Relaxed structures: RbLaIrO4

In RbLaIrO4, every Rb atom was replaced by Na, K or Cs. Each began in the structure of RbLaIrO4, and the atoms and the lattice relaxed within its symmetry.

KLaIrO4 (I4mm), relaxed in PBE (GPAW):
{"group": "I4mm", "cell": {"a": 3.946, "c": 12.663}, "sites": [["Ir", "2a", 0, 0, 0.991], ["K", "2a", 0, 0, 0.3527], ["La", "2a", 0, 0, 0.6488], ["O", "2a", 0, 0, 0.1543], ["O", "2a", 0, 0, 0.8273], ["O", "4b", 0, 0.5, 0.0129]]}

CsLaIrO4 (I4mm), held on the lattice of RbLaIrO4, relaxed in PBE (GPAW):
{"group": "I4mm", "cell": {"a": 3.984, "c": 12.82}, "sites": [["Cs", "2a", 0, 0, 0.3502], ["Ir", "2a", 0, 0, 0.9923], ["La", "2a", 0, 0, 0.6463], ["O", "2a", 0, 0, 0.1485], ["O", "2a", 0, 0, 0.8265], ["O", "4b", 0, 0.5, 0.0182]]}
